Relaxed structures: SnTe

In SnTe, every Sn atom was replaced by Sr, Ba or Pb. Each began in the structure of SnTe, and the atoms and the lattice relaxed within its symmetry.

PbTe (Fm-3m), held on the lattice of SnTe, relaxed in PBEsol (VASP):
{"group": "Fm-3m", "cell": {"a": 6.285}, "sites": [["Pb", "4a", 0, 0, 0], ["Te", "4b", 0, 0, 0.5]]}

PbTe (Fm-3m), held on the lattice of SnTe, relaxed in r2SCAN (VASP):
{"group": "Fm-3m", "cell": {"a": 6.37}, "sites": [["Pb", "4a", 0, 0, 0], ["Te", "4b", 0, 0, 0.5]]}

PbTe (Fm-3m), held on the lattice of SnTe, relaxed in PBE (CP2K):
{"group": "Fm-3m", "cell": {"a": 6.424}, "sites": [["Pb", "4a", 0, 0, 0], ["Te", "4b", 0, 0, 0.5]]}
